GePb2SiC3Sn (Pmm2)

GePb2SiC3Sn was modelled from GeSi3C3Sn (Pmm2; itself made from SiC by substitution) by replacing 66.7% of the Si by Pb in an ordered pattern.

How was it computed?
r2SCAN: meta-GGA DFT (VASP), gave the structure
MACE-MPA-0: machine-learned potential, relaxed for itself

Computing times, on virtual CPUs of a shared server
Method | k-points | Work | Runs | Total CPU time
r2SCAN (VASP) | 11×5×7 | 4 cells of 8 atoms, relaxed | 27 | 2.7 h
r2SCAN+rVV10 (VASP) | 11×5×7 | 4 cells of 8 atoms, fixed geometry | 12 | 41 min
MACE-MPA-0 | n/a | 4 cells of 8 atoms, relaxed, with phonons and elastic constants | 286 | 2.9 min
This crystal was computed as one of a series. A total includes any relaxation, mostly from another method's geometry, and further runs for band edges, spin states, other properties or references, whose cells and meshes can differ.

The density of states is a broadened average over interpolated bands, and can be 20% or more from the value at the Fermi level itself. The formation energy's elemental references include diamond-cubic C.

Where are the atoms?
The crystal is orthorhombic, Pmm2 (No. 25), with a = 3.756 Å, b = 7.261 Å, c = 5.363 Å. Its sites are C 2g (0, 0.241, 0.029), 1d (1/2, 1/2, 0.500); Pb 2h (1/2, 0.259, 0.772); Si 1a (0, 0, 0.185); Ge 1c (1/2, 0, 0.439); Sn 1b (0, 1/2, 0.275).

What does the calculation predict?
Property | r2SCAN | MACE-MPA-0
Formation energy (eV/atom) | 0.838 | 0.779
Volume per atom (Å³) | 18.28 | 18.64
Bulk modulus (GPa) | n/a | 87
Density of states within 0.4 eV of E_F (states/eV per atom) | 0.05 | n/a

It has no band gap in r2SCAN.

What is known of its stability?
At 0 K, MACE-MPA-0 finds no imaginary vibration in a supercell of 32 atoms. In r2SCAN it is unstable against its elements.